Crystal record: Cu3In2 (C2/m)

Cu3In2 was derived from Cu3Ga2 (C2/m) by replacing Ga by In.

Our DFT code relaxed the cell in PBEsol, with our DFT code's soft PAW datasets, plane waves to 420 eV, Gaussian smearing of 0.1 eV.

Computing times, on virtual CPUs of a shared AMD EPYC server
Method | k-points | One run
PBEsol (our DFT code) | 11×11×8 | 79 s on 1 CPU
SCAN+rVV10 (VASP) | 11×11×8 | not given
HSE06 (our DFT code) | 9×9×7 | 74 s on 6 CPUs
HISS+SOC (our DFT code) | 9×9×7 | 3.5 min on 16 CPUs
One run is the wall time to compute the 5-atom cell from scratch, at fixed geometry with those k-points, plus any analysis of its bands, orbitals and charges, which differs between methods.

The cell's proportions changed by 35% as it relaxed. A machine-learned potential finds that this structure, once disturbed, distorts and gains at least 48 meV per atom. Relaxed with PBEsol (GPAW) in place of PBEsol (our DFT code), this cell has proportions that differ by 4%, so its geometry is uncertain. The plasma energy is the unscreened one, from the bands' slopes on the Fermi surface, which was sampled on a fine grid of its own, and not on the k-mesh. It is not the plasmon's energy, which is shifted by transitions between bands. Among metals that have been measured, Drude fits to optical data mostly come within 10% of such values for simple and noble metals. They are up to about 40% lower for transition metals and their compounds, and lower still for strongly correlated ones. The mean over directions is a root mean square. The product ρλ of resistivity and mean free path follows from the Fermi surface alone, which was sampled on a fine grid of its own, and not on the k-mesh. It assumes one mean free path λ for all electrons, and gives neither ρ nor λ by itself. The smaller it is, the less resistivity a thin film's or wire's surfaces add. As a guide to real films it is rough: among metals that have been measured, fits to resistivity against thickness match it for some, and are larger for most, at times tenfold. The mean over directions is a harmonic one.

Method | Formation energy (eV/atom) | Volume per atom (Å³) | Drude plasma energy (mean over directions), in eV | Resistivity times mean free path, ρλ (mean over directions), in 10⁻¹⁶ Ω m²
PBEsol | 0.100 | 15.72 | 8.53 | 8.40

It has no band gap in PBEsol. It has none in HSE06 or HISS+SOC either. r2SCAN in our DFT code has no result, as it relaxes the crystal to another structure.

At 0 K, PBEsol finds almost no stiffness against one strain. The machine-learned potential PET-OMAD-S relaxes the crystal into a higher symmetry, or very nearly so. In PBEsol it is unstable against its elements.

The crystal is monoclinic (C2/m). Its primitive cell in extended XYZ format, in Å:
5
Lattice="3.7491 -2.1376 -0.4313 3.7491 2.1376 -0.4313 -4.103 0 5.3744" pbc="T T T"
Cu 0 0 0
Cu 0.465 0 2.496
Cu 2.93 0 2.016
In -1.763 0 4.12
In 5.159 0 0.392